Hexagonal Zr2Nb3N5 from first principles

Zr2Nb3N5 was derived from Ti2Nb3N5 (P-6m2; itself made from NbN by substitution) by replacing Ti by Zr.

LDA: plane-wave DFT (VASP), gave the structure
PET-OMat-S: machine-learned potential, relaxed for itself

Computing times, on virtual CPUs of a shared server
Method | k-points | One run
LDA (VASP) | 14×14×3 | 4 min on 1 CPU
PET-OMat-S | n/a | under 1 s on 1 CPU
One run is the wall time to compute the 10-atom cell from scratch, at fixed geometry with those k-points, plus any analysis of its bands, orbitals and charges, which differs between methods.

The density of states is a broadened average over interpolated bands, and can be 20% or more from the value at the Fermi level itself.

Property | Method and value
Formation energy (eV/atom) | LDA gives −1.647, PET-OMat-S gives −1.257
Volume per atom (Å³) | LDA gives 10.98, PET-OMat-S gives 11.58
Bulk modulus (GPa) | PET-OMat-S gives 270
Density of states at E_F (states/eV per atom) | LDA gives 0.36

It has no band gap in LDA, and the states at the Fermi level are mainly Zr d and Nb d.

At 0 K, PET-OMat-S finds no imaginary vibration in a supercell of 40 atoms.

The crystal is hexagonal, P-6m2 (No. 187), with a = 2.978 Å, c = 14.305 Å. Its sites are N 2h (1/3, 2/3, 0.0979), 2h (1/3, 2/3, 0.2916), 1d (1/3, 2/3, 1/2); Zr 2i (2/3, 1/3, 0.3983); Nb 1e (2/3, 1/3, 0), 2i (2/3, 1/3, 0.1972).